Relaxed structures: KTlCr2F6

In KTlCr2F6, one Tl atom in 4 was replaced by Cd or Pb. All runs used one cell of 40 atoms, in which the atoms and the lattice relaxed.

Cd substituting for Tl in KTlCr2F6 (Fm-3m), 1 in 4, spin-polarized, relaxed in PBEsol (Quantum ESPRESSO):
{"group": "Pm-3m", "cell": {"a": 8.246}, "sites": [["Cd", "1a", 0, 0, 0], ["Cr", "8g", 0.2492, 0.2492, 0.2492], ["F", "12i", 0, 0.2598, 0.2598], ["F", "12j", 0.2512, 0.2512, 0.5], ["K", "1b", 0.5, 0.5, 0.5], ["K", "3d", 0, 0, 0.5], ["Tl", "3c", 0, 0.5, 0.5]]}

Pb substituting for Tl in KTlCr2F6 (Fm-3m), 1 in 4, spin-polarized, relaxed in PBEsol (Quantum ESPRESSO):
{"group": "Pm-3m", "cell": {"a": 8.311}, "sites": [["Cr", "8g", 0.2499, 0.2499, 0.2499], ["F", "12i", 0, 0.2377, 0.2377], ["F", "12j", 0.2489, 0.2489, 0.5], ["K", "1b", 0.5, 0.5, 0.5], ["K", "3d", 0, 0, 0.5], ["Pb", "1a", 0, 0, 0], ["Tl", "3c", 0, 0.5, 0.5]]}
